Relaxed structures: Ca2MnTaO6

One point defect at a time was put into Ca2MnTaO6: Ca vacancy (site 2 of 2); Ta vacancy. The perfect cell has 40 atoms. Its lattice was held, and the atoms relaxed.

Ca2MnTaO6 (P21/m), spin-polarized, relaxed in r2SCAN:
{"group": "P2_1/m", "cell": {"a": 5.451, "b": 7.619, "c": 5.672, "beta": 94.11}, "sites": [["Ca", "2e", 0.0059, 0.75, 0.4317], ["Ca", "2e", 0.4816, 0.75, 0.953], ["Mn", "2a", 0, 0, 0], ["O", "2e", 0.0905, 0.25, 0.9774], ["O", "2e", 0.4027, 0.25, 0.4718], ["O", "4f", 0.2191, 0.5474, 0.6862], ["O", "4f", 0.2949, 0.5476, 0.2023], ["Ta", "2d", 0.5, 0, 0.5]]}

Ca2MnTaO6 (P21/m), spin-polarized, relaxed in PBEsol:
{"group": "P2_1/m", "cell": {"a": 5.389, "b": 7.659, "c": 5.577, "beta": 91.34}, "sites": [["Ca", "2e", 0.0113, 0.75, 0.4332], ["Ca", "2e", 0.4877, 0.75, 0.957], ["Mn", "2a", 0, 0, 0], ["O", "2e", 0.086, 0.25, 0.9763], ["O", "2e", 0.4052, 0.25, 0.4711], ["O", "4f", 0.21, 0.5462, 0.6967], ["O", "4f", 0.2984, 0.5476, 0.2066], ["Ta", "2d", 0.5, 0, 0.5]]}

A neutral Ca vacancy (site 2 of 2) in Ca2MnTaO6 (P21/m), 40-atom cell, spin-polarized, relaxed in r2SCAN:
39
Lattice="-5.055 0 -5.6477 5.8465 0 -5.6692 5.4507 -7.6195 -0.0107" pbc="T T T"
O 2.173 -3.5 -10.058
O 4.931 -4.1 -9.652
O 4.905 -7.307 -9.64
Ca 0.63 -1.905 -8.863
O 2.888 -5.711 -8.633
Ta 3.308 -3.787 -8.541
Ta -2.154 -0.022 -8.384
O 3.809 -1.905 -8.271
Ca 5.995 -5.728 -8.154
O 1.725 -3.515 -7.329
O 1.725 -0.295 -7.329
O 9.834 -7.255 -6.865
O 4.424 -7.217 -6.876
O 4.383 -4.174 -6.854
Ca 2.994 -1.905 -5.852
O 0.88 -5.731 -5.752
O 6.33 -5.698 -5.763
Mn 0.41 -3.795 -5.656
Mn 5.849 -3.791 -5.686
Mn 0.41 -0.015 -5.656
O 0.109 -1.905 -5.606
O 5.331 -1.905 -5.565
Ca 8.666 -5.753 -5.43
Ca 3.216 -5.676 -5.419
O 1.865 -3.499 -4.47
O 1.865 -0.311 -4.47
O -3.673 -0.31 -4.389
O 4.535 -7.329 -3.993
O 4.51 -4.122 -3.981
Ca 0.229 -1.905 -3.237
O 2.492 -5.718 -2.974
Ta -2.539 -0.022 -2.872
O 3.389 -1.905 -2.784
Ta 2.901 -3.787 -2.736
Ca 5.599 -5.702 -2.496
O 1.251 -3.586 -1.747
O 1.251 -0.224 -1.747
O 4.028 -4.212 -1.217
Mn 0.003 -0.019 -0.017

A neutral Ca vacancy (site 2 of 2) in Ca2MnTaO6 (P21/m), 40-atom cell, spin-polarized, relaxed in PBEsol:
39
Lattice="-5.1327 0 -5.6915 5.6427 0 -5.4502 5.3877 -7.6593 0.1206" pbc="T T T"
O 1.928 -3.547 -9.881
O 4.665 -7.34 -9.416
O 4.686 -4.12 -9.435
Ca 0.436 -1.915 -8.735
O 2.663 -5.741 -8.416
Ta 3.057 -3.808 -8.347
Ta -2.316 -0.021 -8.326
O 3.538 -1.915 -8.089
Ca 5.714 -5.739 -7.904
O 1.476 -3.54 -7.163
O 1.476 -0.289 -7.163
O 4.19 -7.275 -6.668
O 4.145 -4.167 -6.659
O 9.533 -7.322 -6.539
O 0.704 -5.795 -5.672
Ca 2.818 -1.915 -5.693
O 6.092 -5.694 -5.551
Mn 0.261 -3.815 -5.562
Mn 0.261 -0.014 -5.562
Mn 5.643 -3.815 -5.465
O 0.055 -1.915 -5.479
Ca 3.015 -5.697 -5.28
O 5.143 -1.915 -5.344
Ca 8.402 -5.792 -5.159
O 1.763 -3.565 -4.362
O -3.714 -0.283 -4.431
O 1.763 -0.265 -4.362
O 4.431 -7.369 -3.864
O 4.41 -4.149 -3.845
Ca 0.177 -1.915 -3.146
Ta -2.586 -0.021 -2.896
O 2.408 -5.748 -2.845
O 3.274 -1.915 -2.688
Ta 2.817 -3.808 -2.635
Ca 5.459 -5.75 -2.333
O 1.155 -3.586 -1.66
O 1.155 -0.244 -1.66
O 3.935 -4.214 -1.097
Mn 0 -0.015 -0.015

A neutral Ta vacancy in Ca2MnTaO6 (P21/m), 40-atom cell, spin-polarized, relaxed in r2SCAN:
{"group": "P-1", "cell": {"a": 7.58, "b": 8.144, "c": 9.368, "alpha": 114.74, "beta": 112.78, "gamma": 92.29}, "sites": [["Ca", "2i", 0.1843, 0.6415, 0.2794], ["Ca", "2i", 0.1853, 0.1047, 0.279], ["Ca", "2i", 0.351, 0.3713, 0.7457], ["Ca", "2i", 0.3625, 0.9267, 0.7349], ["Mn", "1b", 0, 0, 0.5], ["Mn", "1h", 0.5, 0.5, 0.5], ["Mn", "2i", 0.26, 0.2384, 0.0099], ["O", "2i", 0.0186, 0.7264, 0.4581], ["O", "2i", 0.03, 0.2282, 0.0527], ["O", "2i", 0.0912, 0.0795, 0.7535], ["O", "2i", 0.1777, 0.4868, 0.9475], ["O", "2i", 0.1936, 0.6643, 0.7437], ["O", "2i", 0.2257, 0.433, 0.4513], ["O", "2i", 0.2471, 0.0589, 0.5374], ["O", "2i", 0.3141, 0.0386, 0.0435], ["O", "2i", 0.3349, 0.8508, 0.2315], ["O", "2i", 0.4011, 0.4354, 0.2458], ["O", "2i", 0.4733, 0.271, 0.9639], ["O", "2i", 0.4778, 0.7324, 0.5423], ["Ta", "1g", 0, 0.5, 0.5], ["Ta", "2i", 0.2312, 0.7353, 0.9874]]}

A neutral Ta vacancy in Ca2MnTaO6 (P21/m), 40-atom cell, spin-polarized, relaxed in PBEsol:
{"group": "P-1", "cell": {"a": 7.664, "b": 7.845, "c": 9.365, "alpha": 113.88, "beta": 113.26, "gamma": 91.96}, "sites": [["Ca", "2i", 0.1783, 0.6297, 0.2751], ["Ca", "2i", 0.1917, 0.1045, 0.2846], ["Ca", "2i", 0.3574, 0.3755, 0.7477], ["Ca", "2i", 0.3613, 0.924, 0.7351], ["Mn", "1b", 0, 0, 0.5], ["Mn", "1h", 0.5, 0.5, 0.5], ["Mn", "2i", 0.2535, 0.246, 0.0035], ["O", "2i", 0.0227, 0.7313, 0.4604], ["O", "2i", 0.0287, 0.2407, 0.0517], ["O", "2i", 0.0902, 0.0756, 0.7533], ["O", "2i", 0.1894, 0.4742, 0.9497], ["O", "2i", 0.1924, 0.6574, 0.7441], ["O", "2i", 0.2267, 0.4326, 0.4528], ["O", "2i", 0.2446, 0.0616, 0.5384], ["O", "2i", 0.305, 0.0296, 0.0408], ["O", "2i", 0.3376, 0.841, 0.234], ["O", "2i", 0.4003, 0.4337, 0.2463], ["O", "2i", 0.4713, 0.2665, 0.9626], ["O", "2i", 0.4754, 0.7367, 0.5419], ["Ta", "1g", 0, 0.5, 0.5], ["Ta", "2i", 0.2366, 0.7427, 0.9918]]}
